Ta3TiMo2Pt2 (I4mm)

This crystal was modelled from Nb2MoPt (P4/mmm) by replacing Nb by Ti, then replacing 75% of the Ti by Ta in an ordered pattern.

The geometry is from r2SCAN (our DFT code, 500 eV cutoff) under symmetry constraints. Values from the hybrid HSE06 (our DFT code), the machine-learned potential PET-OMAD-S and the hybrid HSEsol (our DFT code) follow a separate relaxation.

Computing times, on virtual CPUs of a shared AMD EPYC server
Method | k-points | One run
r2SCAN (our DFT code) | 8×8×8 | 1.7 min on 1 CPU
r2SCAN (GPAW) | 8×8×8 | not given
OFR2 (VASP) | 8×8×8 | not given
r2SCAN+SOC (our DFT code) | 8×8×8 | 2.4 min on 2 CPUs
HSE06 (our DFT code) | 7×7×7 | 71 s on 8 CPUs
HSEsol (our DFT code) | 7×7×7 | 63 s on 8 CPUs
PET-OMAD-S | n/a | under 1 s on 1 CPU
One run is the wall time to compute the 8-atom cell from scratch, at fixed geometry with those k-points, plus any analysis of its bands, orbitals and charges, which differs between methods.

HSE06 tends to make a metal's bands too wide and its moments too large, so a GGA is often nearer to measurement. HSEsol tends to make a metal's bands too wide and its moments too large, so a GGA is often nearer to measurement. HSEsol is HSE06's screened hybrid on PBEsol in place of PBE. The density of states is a broadened average over interpolated bands, and can be 20% or more from the value at the Fermi level itself.

Method | Formation energy (eV/atom) | Volume per atom (Å³) | Density of states within 0.4 eV of E_F (states/eV per atom)
r2SCAN | −0.480 | 16.41 | 0.72
HSE06 | −0.529 | 16.34 | 0.57
PET-OMAD-S | −0.475 | 16.11 | n/a
HSEsol | n/a | 16.00 | 0.56

It has no band gap in r2SCAN. It has none in HSE06 or HSEsol either.

At 0 K, PBEsol in our DFT code finds it unstable, with imaginary vibration at the zone centre (down to 38i cm⁻¹).

{"space_group": "I4mm (No. 107)", "abc_angstrom": [4.602, 4.602, 12.398], "angles": [90, 90, 90], "sites": [["Ta", "2a", 0, 0, 0.1207], ["Ta", "2a", 0, 0, 0.6213], ["Ta", "2a", 0, 0, 0.3785], ["Ti", "2a", 0, 0, 0.8789], ["Mo", "4b", 0, 0.5, 0.4993], ["Pt", "4b", 0, 0.5, 0.251]]}